Relaxed structures: Ba2InGa7

One point defect at a time was put into Ba2InGa7: In-on-Ga antisite (site 2 of 5); Ga vacancy (site 4 of 5). The perfect cell has 30 atoms. Its lattice was held, and the atoms relaxed.

A neutral In-on-Ga antisite (site 2 of 5) in Ba2InGa7 (P-4m2), 30-atom cell, relaxed in r2SCAN:
{"group": "C222", "cell": {"a": 6.549, "b": 19.647, "c": 10.877}, "sites": [["Ba", "4k", 0.25, 0.25, 0.2572], ["Ba", "8l", 0.2498, 0.0841, 0.7467], ["Ga", "2b", 0, 0.5, 0], ["Ga", "2d", 0, 0, 0.5], ["Ga", "4g", 0, 0.1675, 0], ["Ga", "4h", 0, 0.1674, 0.5], ["Ga", "4h", 0, 0.3336, 0.5], ["Ga", "4k", 0.25, 0.25, 0.6243], ["Ga", "4k", 0.25, 0.25, 0.8606], ["Ga", "8l", 0.2403, 0.0862, 0.3708], ["Ga", "8l", 0.2493, 0.084, 0.1364], ["In", "2a", 0, 0, 0], ["In", "2c", 0, 0.5, 0.5], ["In", "4g", 0, 0.3322, 0]]}

A neutral In-on-Ga antisite (site 2 of 5) in Ba2InGa7 (P-4m2), 30-atom cell, relaxed in PBEsol:
{"group": "C222", "cell": {"a": 6.489, "b": 19.468, "c": 10.755}, "sites": [["Ba", "4k", 0.25, 0.25, 0.2568], ["Ba", "8l", 0.2497, 0.0841, 0.7467], ["Ga", "2b", 0, 0.5, 0], ["Ga", "2d", 0, 0, 0.5], ["Ga", "4g", 0, 0.1674, 0], ["Ga", "4h", 0, 0.1676, 0.5], ["Ga", "4h", 0, 0.3336, 0.5], ["Ga", "4k", 0.25, 0.25, 0.6244], ["Ga", "4k", 0.25, 0.25, 0.8604], ["Ga", "8l", 0.2401, 0.0863, 0.3709], ["Ga", "8l", 0.2498, 0.0838, 0.1366], ["In", "2a", 0, 0, 0], ["In", "2c", 0, 0.5, 0.5], ["In", "4g", 0, 0.3323, 0]]}

A neutral Ga vacancy (site 4 of 5) in Ba2InGa7 (P-4m2), 30-atom cell, relaxed in r2SCAN:
29
Lattice="-4.6308 4.6308 0 -9.2617 -4.6308 0 0 0 10.8771" pbc="T T T"
In -9.257 -4.601 0.001
Ga -11.549 -2.306 0.012
Ga -6.974 -2.324 0.012
In -9.266 -0.029 0.001
Ga -6.946 2.315 0.007
Ga -11.577 0 1.517
Ga -6.948 -0.011 1.517
Ga -2.313 0.011 1.517
Ba -9.262 -2.315 2.792
Ba -9.26 2.315 2.765
Ba -4.633 2.316 2.765
Ga -11.577 0 4.098
Ga -6.962 -0.018 4.12
Ga -2.3 0.018 4.12
Ga -4.631 0 5.421
Ga -6.946 2.315 5.416
Ga -9.231 -4.58 5.478
Ga -11.531 -2.284 5.473
Ga -6.992 -2.347 5.473
Ga -9.293 -0.051 5.478
Ga -9.294 2.282 6.765
Ga -4.599 2.349 6.765
Ba -11.577 0 8.078
Ba -6.955 -0.009 8.05
Ba -2.307 0.009 8.05
Ga -9.262 -2.315 9.289
Ga -9.268 2.307 9.378
Ga -4.625 2.324 9.378
In -4.631 0 10.872

A neutral Ga vacancy (site 4 of 5) in Ba2InGa7 (P-4m2), 30-atom cell, relaxed in PBEsol:
29
Lattice="-4.5887 4.5887 0 -9.1773 -4.5887 0 0 0 10.7547" pbc="T T T"
In -4.589 0 0.009
Ga -6.883 2.294 0.017
Ga -11.472 0 1.491
Ga -6.887 -0.006 1.512
Ga -2.29 0.006 1.512
Ba -9.177 -2.294 2.722
Ba -9.185 2.283 2.767
Ba -4.581 2.305 2.767
Ga -11.472 0 4.055
Ga -6.908 -0.026 4.087
Ga -2.27 0.026 4.087
Ga -4.589 0 5.363
Ga -6.883 2.294 5.36
Ga -9.14 -4.43 5.465
Ga -11.319 -2.256 5.46
Ga -7.035 -2.332 5.46
Ga -9.215 -0.158 5.465
Ga -9.233 2.237 6.663
Ga -4.533 2.351 6.663
Ba -11.472 0 8.011
Ba -6.863 0.019 7.961
Ba -2.314 -0.019 7.961
Ga -9.177 -2.294 9.04
Ga -9.185 2.284 9.26
Ga -4.581 2.304 9.26
In -9.181 -4.536 10.73
Ga -11.437 -2.289 10.741
Ga -6.917 -2.3 10.741
In -9.173 -0.052 10.73
